Relaxed structures: CoNiAl2

Films of CoNiAl2 with (001) faces were cut to different thicknesses. Each has the bulk's composition, and bare surfaces. The in-plane lattice was held at the bulk's, and all atoms relaxed.

The (001) surface of CoNiAl2 (P21), 4.6 Å film, relaxed in PBEsol (Quantum ESPRESSO):
8
Lattice="4.5618 0 0 0 4.5562 0 0 0 16.7609" pbc="T T F"
Al 2.825 4.126 6.889
Ni 0.537 0.468 7.029
Al 0.461 2.713 7.515
Co 2.764 1.805 7.71
Co 1.766 4.083 9.051
Al 4.069 0.435 9.246
Ni 3.993 2.746 9.732
Al 1.705 1.848 9.872

The (001) surface of CoNiAl2 (P21), 9.1 Å film, relaxed in PBEsol (Quantum ESPRESSO):
16
Lattice="4.5618 0 0 0 4.5562 0 0 0 21.3297" pbc="T T F"
Al 3.765 3.923 6.504
Co 3.279 1.663 6.78
Al 1.542 2.911 7.791
Ni 0.647 0.623 7.954
Ni 3.941 2.964 8.836
Al 2.959 0.74 8.891
Co 1.574 3.848 10.103
Al 0.709 1.554 10.263
Al 3.805 3.832 11.067
Co 2.94 1.57 11.227
Al 1.555 3.018 12.438
Ni 0.573 0.686 12.494
Ni 3.867 2.901 13.376
Al 2.972 0.633 13.539
Co 1.235 3.941 14.55
Al 0.75 1.645 14.826
